Monoclinic Ca2AlIn3O8 from first principles

Ca2AlIn3O8 was derived from CaAl2O4 (P21/m) by replacing 75% of the Al by In in an ordered pattern.

Our DFT code relaxed the cell in r2SCAN, with our DFT code's soft PAW datasets, plane waves to 500 eV, Gaussian smearing of 0.02 eV. A copy was also relaxed with the hybrid HSE06 (our DFT code) and PBEsol (our DFT code).

Computing times, on virtual CPUs of a shared AMD EPYC server
Method | k-points | One run
r2SCAN (our DFT code) | 5×7×4 | 2.2 min on 1 CPU
PBEsol (our DFT code) | 5×7×4 | 84 s on 1 CPU
r2SCAN+D4 (our DFT code) | 5×7×4 | 62 s on 1 CPU
rMS-RPBEl (VASP) | 5×7×4 | not given
DD-r2SCANH (VASP) | 3×4×2 | not given
HSE06 (our DFT code) | 3×4×2 | 97 s on 1 CPU
One run is the wall time to compute the 14-atom cell from scratch, at fixed geometry with those k-points, plus any analysis of its bands, orbitals and charges, which differs between methods. One run of DD-r2SCANH (VASP) leaves out the run for its permittivity. Semilocal runs correct the energies, forces and stresses of HSE06 (our DFT code) for a coarse k-mesh, and a single run's time leaves them out.

The HSE06 k-mesh is coarse, which can put its gap about 0.05 eV off.

Band gap (eV): r2SCAN gives 2.98, HSE06 gives 4.00, PBEsol gives 2.34
Formation energy (eV/atom): r2SCAN gives −2.420, HSE06 gives −2.218, PBEsol gives −2.228
Volume per atom (Å³): r2SCAN gives 13.04, HSE06 gives 13.02, PBEsol gives 12.98
Mean static permittivity: r2SCAN gives 16.5, PBEsol gives 17.4

In r2SCAN the gap is indirect; the valence edge is mainly O p. The hybrid DD-r2SCANH in the program VASP disagrees on the band gap, giving 5.24 eV.

At 0 K, r2SCAN finds no imaginary vibration at the zone centre, though the machine-learned potential MACE-MPA-0 finds a vibration that is very soft or unstable.

data_Ca2AlIn3O8
_symmetry_space_group_name_H-M 'Pm'
_symmetry_Int_Tables_number 6
_cell_length_a 6.08
_cell_length_b 4.093
_cell_length_c 7.519
_cell_angle_alpha 90
_cell_angle_beta 102.62
_cell_angle_gamma 90
loop_
_atom_site_label
_atom_site_fract_x
_atom_site_fract_y
_atom_site_fract_z
O1 0.0111 0.5 0.684
O2 0.9793 0 0.3434
O3 0.1158 0.5 0.0622
O4 0.8476 0 0.9016
O5 0.5727 0.5 0.6783
O6 0.4495 0 0.3363
O7 0.6679 0.5 0.0566
O8 0.3613 0 0.9275
In1 0.3416 0.5 0.8547
In2 0.6662 0 0.1431
Al1 0.839 0.5 0.873
In3 0.1523 0 0.1204
Ca1 0.2275 0.5 0.4387
Ca2 0.7681 0 0.5803